Crystal record: NiPd (P6/mmm)

NiPd was derived from NiIn (P6/mmm) by replacing In by Pd.

The geometry is from PBEsol (VASP, 450 eV cutoff) under symmetry constraints. Single-point runs followed with all-electron LDA (FLEUR).

Computing times, on virtual CPUs of a shared Intel Xeon server
Method | k-points | One run
PBEsol (VASP) | 8×8×8 | not given
LDA (FLEUR) | 8×8×8 | 7.7 min on 2 CPUs
One run is the wall time to compute the 6-atom cell from scratch, at fixed geometry with those k-points, plus any analysis of its bands, orbitals and charges, which differs between methods.

A machine-learned potential finds that this structure, once disturbed, distorts and gains at least 123 meV per atom. The density of states is a broadened average over interpolated bands, and can be 20% or more from the value at the Fermi level itself. Bulk NiPd was computed with parallel spins. At its relaxed geometry under PBEsol, the lower of two antiparallel starts ends about 25 meV per magnetic atom higher, and no other order was tried.

The crystal is hexagonal (P6/mmm). Its primitive cell in POSCAR format:
NiPd
1.0
4.8869 0 0
-2.4435 4.2322 0
0 0 4.173
Ni Pd
3 3
Direct
0 0.5 0
0.5 0.5 0
0.5 0 0
0.6667 0.3333 0.5
0.3333 0.6667 0.5
0 0 0

Property | PBEsol | LDA
Formation energy (eV/atom) | 0.378 | n/a
Spin moment per atom (μB) | 0.51 | 0.40
Volume per atom (Å³) | 14.38 | n/a
Bulk modulus (GPa) | 163 | n/a
Density of states at E_F (states/eV per atom) | 1.64 | 1.82
Shear modulus (GPa) | 54 | n/a
Debye temperature from elasticity (K) | 326 | n/a
Highest phonon at Γ (cm⁻¹) | 303 | n/a

It has no band gap in PBEsol, and the states at the Fermi level are mainly Ni d and Pd d. PBEsol in the program GPAW has no result, as it didn't converge within the allowed steps. LDA in the program GPAW has no result, as it didn't converge within the allowed steps.

A sample of this composition has been made, with a cell that fits Fm-3m (quoted by Loria et al., 2018).

At 0 K, PBEsol finds it unstable, with imaginary vibration at the zone centre (down to 119i cm⁻¹). In PBEsol it is unstable against its elements.